Computed properties of InGa3N3As (R3m)

InGa3N3As was built from InGa3P3As (R3m; itself made from GaP by substitution) by replacing P by N.

How was it computed?
Structure relaxed by r2SCAN in the program VASP. Relaxed separately: PBEsol (VASP) and the machine-learned potential PET-OMAD-S.

Computing times, on virtual CPUs of a shared Intel Xeon server
Method | k-points | One run
r2SCAN (VASP) | 11×11×11 | 3.1 min on 6 CPUs
PBEsol (VASP) | 11×11×11 | 3.7 min on 2 CPUs
SCAN (VASP) | 11×11×11 | 7.6 min on 4 CPUs
HSE06 (VASP) | 10×10×10 | 2.4 h on 16 CPUs
PET-OMAD-S | n/a | under 1 s on 1 CPU
One run is the wall time to compute the 8-atom cell from scratch, at fixed geometry with those k-points, plus any analysis of its bands, orbitals and charges, which differs between methods. HSE06 (VASP) takes its exact exchange from every second k-point along each axis.

An atom moved by 1.2 Å as the cell relaxed, so its bonds may not be those that it was built with. The cell's proportions changed by 34% as it relaxed. A machine-learned potential finds that this structure, once disturbed, distorts and gains at least 41 meV per atom. The density of states is a broadened average over interpolated bands, and can be 20% or more from the value at the Fermi level itself.

Where are the atoms?
data_InGa3N3As
_symmetry_space_group_name_H-M 'R3m'
_symmetry_Int_Tables_number 160
_cell_length_a 3.146
_cell_length_b 3.146
_cell_length_c 42.211
_cell_angle_alpha 90
_cell_angle_beta 90
_cell_angle_gamma 120
loop_
_atom_site_label
_atom_site_fract_x
_atom_site_fract_y
_atom_site_fract_z
N1 0 0 0.8356
N2 0 0 0.564
N3 0 0 0.2927
Ga1 0 0 0.9757
Ga2 0 0 0.5177
Ga3 0 0 0.2464
As1 0 0 0.0347
In1 0 0 0.7832

What does the calculation predict?
Property | r2SCAN | PBEsol | PET-OMAD-S
Formation energy (eV/atom) | −0.359 | −0.316 | −0.306
Volume per atom (Å³) | 15.07 | 14.73 | 14.61
Density of states at E_F (states/eV per atom) | 0.14 | 0.15 | n/a

It has no band gap in r2SCAN. It has none in HSE06 either. With 15×15×15 k-points in place of 11×11×11, r2SCAN gives a density of states at E_F of 0.11 states/eV per atom.

What is known of its stability?
At 0 K, PET-OMAD-S finds a vibration that is very soft or unstable.